Relaxed structures: NiCuAl

Films of NiCuAl were cut with (010), (100) or (110) faces. Each has the bulk's composition, and bare surfaces. Indices refer to the conventional cell of the ordered crystal (Imm2). The in-plane lattice was held at the bulk's, and all atoms relaxed.

The (010) surface of NiCuAl (Imm2), 9.8 Å film, relaxed in PBE (VASP):
18
Lattice="8.1024 0 0 0 2.7602 0 0 0 21.1784" pbc="T T F"
Cu 3.998 1.38 6.455
Ni 1.341 1.38 6.605
Al 6.816 1.38 6.579
Ni 5.385 0 8.033
Al 2.684 0 8.102
Cu 0.028 0 8.221
Al 6.65 1.38 9.724
Ni 1.448 1.38 9.767
Cu 4.059 1.38 9.81
Cu 0.007 0 11.368
Ni 5.499 0 11.412
Al 2.599 0 11.455
Cu 4.08 1.38 12.957
Ni 1.333 1.38 13.146
Al 6.736 1.38 13.076
Al 2.764 0 14.6
Ni 5.392 0 14.573
Cu 8.049 0 14.724

The (100) surface of NiCuAl (Imm2), 9.7 Å film, relaxed in PBE (VASP):
21
Lattice="3.2713 0 0 0 8.1024 0 0 0 21.2803" pbc="T T F"
Cu 1.636 4.079 6.545
Al 1.636 6.808 6.511
Ni 1.636 1.281 6.649
Al 0 2.639 7.802
Ni 0 5.465 7.801
Cu 0 8.093 7.935
Cu 1.636 4.063 9.23
Ni 1.636 1.413 9.292
Al 1.636 6.678 9.276
Cu 0 0.001 10.64
Al 0 2.686 10.64
Ni 0 5.402 10.64
Ni 1.636 1.413 11.988
Cu 1.636 4.063 12.05
Al 1.636 6.678 12.004
Cu 0 8.093 13.345
Al 0 2.639 13.478
Ni 0 5.465 13.479
Ni 1.636 1.281 14.632
Cu 1.636 4.079 14.735
Al 1.636 6.808 14.77

The (110) surface of NiCuAl (Imm2), 10.5 Å film, relaxed in PBE (VASP):
15
Lattice="4.2802 0 0 -2.1401 4.0512 0 0 0 21.4382" pbc="T T F"
Al 0.388 1.38 6.405
Cu 2.508 0.007 6.469
Ni 2.516 2.657 6.611
Cu 0.723 0.006 8.625
Al 2.867 1.38 8.61
Ni 0.705 2.667 8.601
Al 1.081 1.409 10.719
Ni -1.059 2.661 10.719
Cu 1.081 4.041 10.719
Cu 1.439 0.006 12.814
Al -0.706 1.38 12.829
Ni 1.456 2.667 12.837
Ni -0.354 2.657 14.827
Cu 3.933 0.007 14.969
Al 1.774 1.38 15.033
